Relaxed structures: Mo3Ge

The amount of Ni in Mo3Ge was varied, by putting it in place of one Ge atom in cells of 32 and 16 atoms. In each cell the atoms and the lattice relaxed.

Mo3Ge (Pm-3n), relaxed in r2SCAN+SOC (our DFT code):
{"group": "Pm-3n", "cell": {"a": 4.933}, "sites": [["Ge", "2a", 0, 0, 0], ["Mo", "6c", 0, 0.5, 0.25]]}

Mo3Ge (Pm-3n), relaxed in HSE12 (our DFT code):
{"group": "Pm-3n", "cell": {"a": 4.9}, "sites": [["Ge", "2a", 0, 0, 0], ["Mo", "6c", 0, 0.5, 0.25]]}

Ni substituting for Ge in Mo3Ge (Pm-3n), 12.5% Ni, relaxed in r2SCAN (our DFT code):
{"group": "Im-3", "cell": {"a": 9.85}, "sites": [["Ge", "6b", 0, 0, 0.5], ["Ge", "8c", 0.25, 0.25, 0.25], ["Mo", "24g", 0, 0.1245, 0.247], ["Mo", "24g", 0, 0.3749, 0.2492], ["Ni", "2a", 0, 0, 0]]}

Ni substituting for Ge in Mo3Ge (Pm-3n), 12.5% Ni, relaxed in PBEsol (our DFT code):
{"group": "Im-3", "cell": {"a": 9.797}, "sites": [["Ge", "6b", 0, 0, 0.5], ["Ge", "8c", 0.25, 0.25, 0.25], ["Mo", "24g", 0, 0.1246, 0.2469], ["Mo", "24g", 0, 0.3749, 0.2492], ["Ni", "2a", 0, 0, 0]]}

Ni substituting for Ge in Mo3Ge (Pm-3n), 12.5% Ni, relaxed in r2SCAN+SOC (our DFT code):
{"group": "Im-3", "cell": {"a": 9.85}, "sites": [["Ge", "6b", 0, 0, 0.5], ["Ge", "8c", 0.25, 0.25, 0.25], ["Mo", "24g", 0, 0.1246, 0.247], ["Mo", "24g", 0, 0.3749, 0.2491], ["Ni", "2a", 0, 0, 0]]}

Ni substituting for Ge in Mo3Ge (Pm-3n), 12.5% Ni, relaxed in HSE12 (our DFT code):
{"group": "Im-3", "cell": {"a": 9.784}, "sites": [["Ge", "6b", 0, 0, 0.5], ["Ge", "8c", 0.25, 0.25, 0.25], ["Mo", "24g", 0, 0.1245, 0.2468], ["Mo", "24g", 0, 0.3749, 0.2492], ["Ni", "2a", 0, 0, 0]]}

Ni substituting for Ge in Mo3Ge (Pm-3n), 12.5% Ni, relaxed in HSE06 (our DFT code):
{"group": "Im-3", "cell": {"a": 9.8}, "sites": [["Ge", "6b", 0, 0, 0.5], ["Ge", "8c", 0.25, 0.25, 0.25], ["Mo", "24g", 0, 0.1245, 0.2468], ["Mo", "24g", 0, 0.3749, 0.2492], ["Ni", "2a", 0, 0, 0]]}

Ni substituting for Ge in Mo3Ge (Pm-3n), 12.5% Ni, relaxed in LDA (CP2K):
{"group": "Im-3", "cell": {"a": 9.743}, "sites": [["Ge", "6b", 0, 0, 0.5], ["Ge", "8c", 0.25, 0.25, 0.25], ["Mo", "24g", 0, 0.1246, 0.2466], ["Mo", "24g", 0, 0.3749, 0.2492], ["Ni", "2a", 0, 0, 0]]}

Ni substituting for Ge in Mo3Ge (Pm-3n), 25% Ni, relaxed in r2SCAN (our DFT code):
{"group": "Fm-3", "cell": {"a": 9.832}, "sites": [["Ge", "4b", 0, 0, 0.5], ["Ge", "8c", 0.25, 0.25, 0.25], ["Mo", "48h", 0, 0.1249, 0.2473], ["Ni", "4a", 0, 0, 0]]}

Ni substituting for Ge in Mo3Ge (Pm-3n), 25% Ni, relaxed in PBEsol (our DFT code):
{"group": "Fm-3", "cell": {"a": 9.779}, "sites": [["Ge", "4b", 0, 0, 0.5], ["Ge", "8c", 0.25, 0.25, 0.25], ["Mo", "48h", 0, 0.1249, 0.2472], ["Ni", "4a", 0, 0, 0]]}

Ni substituting for Ge in Mo3Ge (Pm-3n), 25% Ni, relaxed in r2SCAN+SOC (our DFT code):
{"group": "Fm-3", "cell": {"a": 9.833}, "sites": [["Ge", "4b", 0, 0, 0.5], ["Ge", "8c", 0.25, 0.25, 0.25], ["Mo", "48h", 0, 0.1249, 0.2473], ["Ni", "4a", 0, 0, 0]]}

Ni substituting for Ge in Mo3Ge (Pm-3n), 25% Ni, relaxed in HSE12 (our DFT code):
{"group": "Fm-3", "cell": {"a": 9.766}, "sites": [["Ge", "4b", 0, 0, 0.5], ["Ge", "8c", 0.25, 0.25, 0.25], ["Mo", "48h", 0, 0.1249, 0.2472], ["Ni", "4a", 0, 0, 0]]}

Ni substituting for Ge in Mo3Ge (Pm-3n), 25% Ni, relaxed in HSE06 (our DFT code):
{"group": "Fm-3", "cell": {"a": 9.782}, "sites": [["Ge", "4b", 0, 0, 0.5], ["Ge", "8c", 0.25, 0.25, 0.25], ["Mo", "48h", 0, 0.1249, 0.2472], ["Ni", "4a", 0, 0, 0]]}

Ni substituting for Ge in Mo3Ge (Pm-3n), 25% Ni, relaxed in LDA (CP2K):
{"group": "Fm-3", "cell": {"a": 9.725}, "sites": [["Ge", "4b", 0, 0, 0.5], ["Ge", "8c", 0.25, 0.25, 0.25], ["Mo", "48h", 0, 0.1248, 0.2469], ["Ni", "4a", 0, 0, 0]]}
